MnFeNi (Imm2)

The starting structure is that of Fe (Fm-3m), with 1/3 of the Fe replaced by Mn and 1/3 of the Fe replaced by Ni in one ordered arrangement.

Structure relaxed by PBEsol in the program VASP. Relaxed separately: the machine-learned potential MACE-MPA-0.

Computing times, on virtual CPUs of a shared server
Method | k-points | One run
PBEsol (VASP) | 16×16×16 | 3.7 min on 1 CPU
TPSS (VASP) | 16×16×16 | 6 min on 2 CPUs
MACE-MPA-0 | n/a | under 1 s on 1 CPU
One run is the wall time to compute the 3-atom cell from scratch, at fixed geometry with those k-points, plus any analysis of its bands, orbitals and charges, which differs between methods.

The properties listed below are for a state without spin. A further run found that under PBEsol a magnetic state lies lower, so the missing moment comes from the set-up and isn't that functional's prediction. The formation energy's elemental references include antiferromagnetic fcc Mn. The Fermi velocity is from interpolated bands, which at times puts it 10 to 20% too low. The density of states is a broadened average over interpolated bands, and can be 20% or more from the value at the Fermi level itself. A review of the runs doubts the density of states, as the average over energy may be far from the value at the Fermi level itself, and can even change the other way.

Orthorhombic, Imm2 (No. 44), with a = 2.411 Å, b = 3.462 Å, c = 7.279 Å
Mn 2a (0, 0, 0.337)
Fe 2a (0, 0, 0.997)
Ni 2a (0, 0, 0.666)

Property | PBEsol | MACE-MPA-0
Formation energy (eV/atom) | 0.031 | 0.013
Volume per atom (Å³) | 10.13 | 11.28
Bulk modulus (GPa) | n/a | 125
Density of states at E_F (states/eV per atom) | 1.48 | n/a
Mean Fermi velocity (10⁵ m/s) | 2.2 | n/a

It has no band gap in PBEsol, and the states at the Fermi level are mainly Fe d, Mn d and Ni d. The force field MEAM disagrees on the bulk modulus, giving 164 GPa.

At 0 K, MACE-MPA-0 finds no imaginary vibration in a supercell of 48 atoms. In PBEsol it is unstable against its elements, as long as it has no moment.